Relaxed structures: NiBi2

Biaxial strain was applied to NiBi2 in the (001) plane. Positive strain is tensile. The atoms and the rest of the lattice relaxed, so that the only stress is the imposed one.

NiBi2 (C2/m), relaxed in PBE (VASP):
{"group": "C2/m", "cell": {"a": 13.066, "b": 4.104, "c": 5.558, "beta": 100.7}, "sites": [["Bi", "4i", 0.087, 0.5, 0.8049], ["Bi", "4i", 0.1612, 0, 0.319], ["Ni", "4i", 0.2303, 0, 0.851]]}

NiBi2 (C2/m), -0.8% biaxial strain in the (001) plane, relaxed in PBE (VASP):
{"group": "C2/m", "cell": {"a": 12.961, "b": 4.072, "c": 5.594, "beta": 100.59}, "sites": [["Bi", "4i", 0.086, 0.5, 0.8045], ["Bi", "4i", 0.1607, 0, 0.3198], ["Ni", "4i", 0.2303, 0, 0.8511]]}

NiBi2 (C2/m), -1.6% biaxial strain in the (001) plane, relaxed in PBE (VASP):
{"group": "C2/m", "cell": {"a": 12.857, "b": 4.039, "c": 5.63, "beta": 100.42}, "sites": [["Bi", "4i", 0.0851, 0.5, 0.8043], ["Bi", "4i", 0.1601, 0, 0.3208], ["Ni", "4i", 0.2305, 0, 0.8514]]}

NiBi2 (C2/m), -2.4% biaxial strain in the (001) plane, relaxed in PBE (VASP):
{"group": "C2/m", "cell": {"a": 12.752, "b": 4.006, "c": 5.669, "beta": 100.19}, "sites": [["Bi", "4i", 0.0842, 0.5, 0.8042], ["Bi", "4i", 0.1596, 0, 0.3221], ["Ni", "4i", 0.2306, 0, 0.8519]]}

NiBi2 (C2/m), -2.4% biaxial strain in the (001) plane, other dimensions held, relaxed in PBE (VASP):
{"group": "C2/m", "cell": {"a": 12.752, "b": 4.006, "c": 5.554, "beta": 100.45}, "sites": [["Bi", "4i", 0.0831, 0.5, 0.8016], ["Bi", "4i", 0.1584, 0, 0.3221], ["Ni", "4i", 0.2301, 0, 0.8499]]}
